Relaxed structures: Zn2SSe

One point defect at a time was put into Zn2SSe: Zn vacancy (next to 1 S and 3 Se); Zn interstitial; Cu interstitial. The perfect cell has 36 atoms. Its lattice was held, and the atoms relaxed.

A neutral Zn vacancy (next to 1 S and 3 Se) in Zn2SSe (P3m1), 36-atom cell, relaxed in PBEsol:
{"group": "R3m", "cell": {"a": 11.634, "c": 19.125}, "sites": [["S", "3a", 0, 0, 0.2376], ["S", "3a", 0, 0, 0.5692], ["S", "3a", 0, 0, 0.8989], ["S", "18c", 0.0002, 0.3347, 0.2369], ["Se", "9b", 0.2034, 0.1017, 0.7371], ["Se", "9b", 0.2216, 0.4433, 0.0687], ["Se", "9b", 0.2218, 0.4437, 0.736], ["Zn", "3a", 0, 0, 0.1167], ["Zn", "3a", 0, 0, 0.4486], ["Zn", "9b", 0.2134, 0.1067, 0.9401], ["Zn", "9b", 0.2212, 0.4424, 0.9398], ["Zn", "9b", 0.222, 0.111, 0.6102], ["Zn", "18c", 0.0077, 0.3383, 0.4486]]}

A neutral Zn interstitial in Zn2SSe (P3m1), 36-atom cell, relaxed in PBEsol:
{"group": "R3m", "cell": {"a": 11.634, "c": 19.125}, "sites": [["S", "9b", 0.2178, 0.4356, 0.6774], ["S", "9b", 0.2217, 0.1109, 0.6845], ["S", "9b", 0.2217, 0.4435, 0.0142], ["Se", "9b", 0.0999, 0.55, 0.8497], ["Se", "9b", 0.1099, 0.2197, 0.5119], ["Se", "9b", 0.1106, 0.5553, 0.5135], ["Zn", "3a", 0, 0, 0.1172], ["Zn", "9b", 0.1097, 0.2194, 0.0495], ["Zn", "9b", 0.1101, 0.2202, 0.3845], ["Zn", "9b", 0.1103, 0.2205, 0.7198], ["Zn", "9b", 0.2126, 0.1063, 0.5648], ["Zn", "9b", 0.2207, 0.4414, 0.5572], ["Zn", "9b", 0.2221, 0.4441, 0.8933]]}
